Relaxed structures: Sr2CuO2ClI

In Sr2CuO2ClI, every Cu atom was replaced by Co or Ni. Each began in the structure of Sr2CuO2ClI, and the atoms and the lattice relaxed within its symmetry.

Sr2CuO2ClI (I4mm), relaxed in PBEsol (VASP):
{"group": "I4mm", "cell": {"a": 3.96, "c": 17.903}, "sites": [["Cl", "2a", 0, 0, 0.253], ["Cu", "2a", 0, 0, 0.41], ["I", "2a", 0, 0, 0.6011], ["O", "4b", 0, 0.5, 0.4101], ["Sr", "2a", 0, 0, 0.0007], ["Sr", "2a", 0, 0, 0.8143]]}

Sr2CoO2ClI (I4mm), spin-polarized, relaxed in PBEsol (VASP):
{"group": "I4mm", "cell": {"a": 3.983, "c": 17.446}, "sites": [["Cl", "2a", 0, 0, 0.2584], ["Co", "2a", 0, 0, 0.4011], ["I", "2a", 0, 0, 0.6042], ["O", "4b", 0, 0.5, 0.4102], ["Sr", "2a", 0, 0, 0.0007], ["Sr", "2a", 0, 0, 0.8146]]}

Sr2NiO2ClI (I4mm), spin-polarized, relaxed in PBEsol (VASP):
{"group": "I4mm", "cell": {"a": 3.888, "c": 18.393}, "sites": [["Cl", "2a", 0, 0, 0.2524], ["I", "2a", 0, 0, 0.6006], ["Ni", "2a", 0, 0, 0.411], ["O", "4b", 0, 0.5, 0.4097], ["Sr", "2a", 0, 0, 0.0004], ["Sr", "2a", 0, 0, 0.8156]]}
